Relaxed structures: HfGe2

One point defect at a time was put into HfGe2: Ge vacancy (8-fold site); Hf vacancy; H interstitial. The perfect cell has 30 atoms. Its lattice was held, and the atoms relaxed.

A neutral H interstitial in HfGe2 (Cmcm), 30-atom cell, relaxed in PBEsol (GPAW):
31
Lattice="-3.7889 0 -7.5079 7.5778 0 -3.754 -1.8944 -7.3692 -3.754" pbc="T T T"
Ge 0.062 -6.41 -12.228
Ge 1.961 -3.667 -12.219
Hf 1.957 -5.85 -10.373
Ge 1.957 -0.859 -10.355
Hf -1.829 -5.813 -10.343
Ge 0.065 -3.667 -10.347
Ge 3.849 -3.666 -10.343
Ge -3.716 -6.46 -8.474
Ge 3.843 -6.451 -8.469
Ge 1.959 -3.829 -8.49
Ge -1.838 -3.661 -8.472
Hf -3.726 -1.52 -8.47
Hf 0.073 -1.526 -8.459
Hf 3.836 -1.52 -8.456
Ge 0.061 -6.37 -8.422
H 1.954 -2.091 -7.946
Hf -1.843 -5.804 -6.575
Hf 1.957 -5.821 -6.562
Hf 5.746 -5.808 -6.592
Ge 0.051 -3.672 -6.576
Ge 3.855 -3.674 -6.58
Ge -1.836 -0.906 -6.588
Ge 5.746 -0.903 -6.59
Ge 1.952 -0.756 -6.528
Ge 0.054 -6.462 -4.702
Ge -1.832 -3.66 -4.707
Ge 1.95 -3.659 -4.714
Hf 0.064 -1.518 -4.712
Hf 3.849 -1.526 -4.716
Ge 0.065 -3.668 -2.834
Ge 1.959 -0.881 -2.841
